Relaxed structures: Ta3V2N5

One point defect at a time was put into Ta3V2N5: N vacancy (site 3 of 3); Ta vacancy (site 1 of 2). The perfect cell has 40 atoms. Its lattice was held, and the atoms relaxed.

Ta3V2N5 (P-6m2), relaxed in r2SCAN+SOC:
{"group": "P-6m2", "cell": {"a": 2.872, "c": 13.912}, "sites": [["N", "1f", "2/3", "1/3", 0.5], ["N", "2i", "2/3", "1/3", 0.1041], ["N", "2i", "2/3", "1/3", 0.2916], ["Ta", "1a", 0, 0, 0], ["Ta", "2g", 0, 0, 0.3954], ["V", "2g", 0, 0, 0.1978]]}

A neutral N vacancy (site 3 of 3) in Ta3V2N5 (P-6m2), 40-atom cell, relaxed in r2SCAN:
{"group": "P-6m2", "cell": {"a": 5.747, "c": 13.904}, "sites": [["N", "2g", 0, 0, 0.1034], ["N", "2g", 0, 0, 0.2899], ["N", "3k", 0.0015, 0.5008, 0.5], ["N", "6n", 0, 0.5, 0.104], ["N", "6n", 0.0001, 0.5001, 0.2919], ["Ta", "1e", "2/3", "1/3", 0], ["Ta", "2i", "2/3", "1/3", 0.3957], ["Ta", "3j", 0.1667, 0.3335, 0], ["Ta", "6n", 0.1662, 0.3323, 0.3937], ["V", "2i", "2/3", "1/3", 0.197], ["V", "6n", 0.1662, 0.3324, 0.1974]]}

A neutral N vacancy (site 3 of 3) in Ta3V2N5 (P-6m2), 40-atom cell, relaxed in PBEsol:
{"group": "P-6m2", "cell": {"a": 5.716, "c": 13.85}, "sites": [["N", "2g", 0, 0, 0.1038], ["N", "2g", 0, 0, 0.2901], ["N", "3k", 0.0011, 0.5006, 0.5], ["N", "6n", 0.0001, 0.5, 0.1044], ["N", "6n", 0.0003, 0.5001, 0.2914], ["Ta", "1e", "2/3", "1/3", 0], ["Ta", "2i", "2/3", "1/3", 0.3956], ["Ta", "3j", 0.1667, 0.3334, 0], ["Ta", "6n", 0.1662, 0.3323, 0.3938], ["V", "2i", "2/3", "1/3", 0.197], ["V", "6n", 0.1663, 0.3325, 0.1975]]}

A neutral N vacancy (site 3 of 3) in Ta3V2N5 (P-6m2), 40-atom cell, relaxed in r2SCAN+SOC:
{"group": "P-6m2", "cell": {"a": 5.744, "c": 13.912}, "sites": [["N", "2g", 0, 0, 0.1034], ["N", "2g", 0, 0, 0.2899], ["N", "3k", 0.0016, 0.5008, 0.5], ["N", "6n", 0, 0.5, 0.104], ["N", "6n", 0.0001, 0.5001, 0.2918], ["Ta", "1e", "2/3", "1/3", 0], ["Ta", "2i", "2/3", "1/3", 0.3957], ["Ta", "3j", 0.1667, 0.3334, 0], ["Ta", "6n", 0.1662, 0.3323, 0.3938], ["V", "2i", "2/3", "1/3", 0.197], ["V", "6n", 0.1662, 0.3324, 0.1974]]}

A neutral Ta vacancy (site 1 of 2) in Ta3V2N5 (P-6m2), 40-atom cell, relaxed in r2SCAN:
{"group": "P-6m2", "cell": {"a": 5.747, "c": 13.904}, "sites": [["N", "1b", 0, 0, 0.5], ["N", "2g", 0, 0, 0.0997], ["N", "2g", 0, 0, 0.2909], ["N", "3k", 0.5005, 0.0009, 0.5], ["N", "6n", 0.0146, 0.5073, 0.1045], ["N", "6n", 0.5003, 0.0005, 0.2898], ["Ta", "2i", "2/3", "1/3", 0.3935], ["Ta", "3j", 0.1727, 0.3455, 0], ["Ta", "6n", 0.1666, 0.3332, 0.3945], ["V", "2i", "2/3", "1/3", 0.1875], ["V", "6n", 0.1692, 0.3385, 0.1962]]}

A neutral Ta vacancy (site 1 of 2) in Ta3V2N5 (P-6m2), 40-atom cell, relaxed in PBEsol:
{"group": "P-6m2", "cell": {"a": 5.716, "c": 13.85}, "sites": [["N", "1b", 0, 0, 0.5], ["N", "2g", 0, 0, 0.1007], ["N", "2g", 0, 0, 0.2906], ["N", "3k", 0.5005, 0.0009, 0.5], ["N", "6n", 0.0149, 0.5075, 0.1049], ["N", "6n", 0.5004, 0.0008, 0.2895], ["Ta", "2i", "2/3", "1/3", 0.3935], ["Ta", "3j", 0.172, 0.3439, 0], ["Ta", "6n", 0.1666, 0.3332, 0.3944], ["V", "2i", "2/3", "1/3", 0.1879], ["V", "6n", 0.1691, 0.3381, 0.1962]]}

A neutral Ta vacancy (site 1 of 2) in Ta3V2N5 (P-6m2), 40-atom cell, relaxed in r2SCAN+SOC:
{"group": "P-6m2", "cell": {"a": 5.744, "c": 13.912}, "sites": [["N", "1b", 0, 0, 0.5], ["N", "2g", 0, 0, 0.0997], ["N", "2g", 0, 0, 0.2909], ["N", "3k", 0.5005, 0.0009, 0.5], ["N", "6n", 0.0146, 0.5073, 0.1045], ["N", "6n", 0.5003, 0.0005, 0.2898], ["Ta", "2i", "2/3", "1/3", 0.3936], ["Ta", "3j", 0.1727, 0.3454, 0], ["Ta", "6n", 0.1666, 0.3331, 0.3945], ["V", "2i", "2/3", "1/3", 0.1876], ["V", "6n", 0.1692, 0.3385, 0.1963]]}
